Relaxed structures: MgGa2GeN4

In strained MgGa2GeN4, one Ge atom in 4 was replaced by In or Bi. All runs used one cell of 32 atoms, in which the atoms and the lattice normal to the strained plane relaxed.

MgGa2GeN4 (Pmm2), under +2% of biaxial strain in the (001) plane (on the ordered crystal's own axes), relaxed in PBEsol (VASP):
{"group": "Pmm2", "cell": {"a": 3.248, "b": 6.614, "c": 4.399}, "sites": [["Ga", "2g", 0, 0.2447, 0.9996], ["Ge", "1d", 0.5, 0.5, 0.5168], ["Mg", "1c", 0.5, 0, 0.4928], ["N", "1a", 0, 0, 0.2192], ["N", "1b", 0, 0.5, 0.2695], ["N", "2h", 0.5, 0.2692, 0.7513]]}

In substituting for Ge in MgGa2GeN4 (Pmm2), under +2% of biaxial strain in the (001) plane (on the ordered crystal's own axes), 1 in 4, relaxed in PBEsol (VASP):
{"group": "Fmm2", "cell": {"a": 12.992, "b": 13.227, "c": 8.989}, "sites": [["Ga", "16e", 0.1245, 0.1282, 0.6242], ["Ga", "16e", 0.1281, 0.1256, 0.1269], ["Ge", "4a", 0, 0, 0.3654], ["Ge", "8d", 0.2483, 0, 0.3696], ["In", "4a", 0, 0, 0.873], ["Mg", "8b", 0.25, 0.25, 0.3747], ["Mg", "8c", 0, 0.2485, 0.3753], ["N", "8c", 0, 0.1147, 0.2466], ["N", "8c", 0, 0.1278, 0.737], ["N", "8d", 0.1229, 0, 0.4879], ["N", "8d", 0.1396, 0, 0.0035], ["N", "16e", 0.1267, 0.248, 0.0151], ["N", "16e", 0.248, 0.1159, 0.7518]]}

Bi substituting for Ge in MgGa2GeN4 (Pmm2), under +2% of biaxial strain in the (001) plane (on the ordered crystal's own axes), 1 in 4, spin-polarized, relaxed in PBEsol (VASP):
{"group": "Fmm2", "cell": {"a": 12.992, "b": 13.227, "c": 9.047}, "sites": [["Bi", "4a", 0, 0, 0.8795], ["Ga", "16e", 0.1267, 0.1291, 0.6206], ["Ga", "16e", 0.1292, 0.1293, 0.1284], ["Ge", "4a", 0, 0, 0.363], ["Ge", "8d", 0.2444, 0, 0.3673], ["Mg", "8b", 0.25, 0.25, 0.3791], ["Mg", "8c", 0, 0.2469, 0.3786], ["N", "8c", 0, 0.1147, 0.2449], ["N", "8c", 0, 0.1276, 0.7338], ["N", "8d", 0.1213, 0, 0.4867], ["N", "8d", 0.1492, 0, 0.0094], ["N", "16e", 0.126, 0.2484, 0.013], ["N", "16e", 0.2476, 0.1164, 0.7526]]}
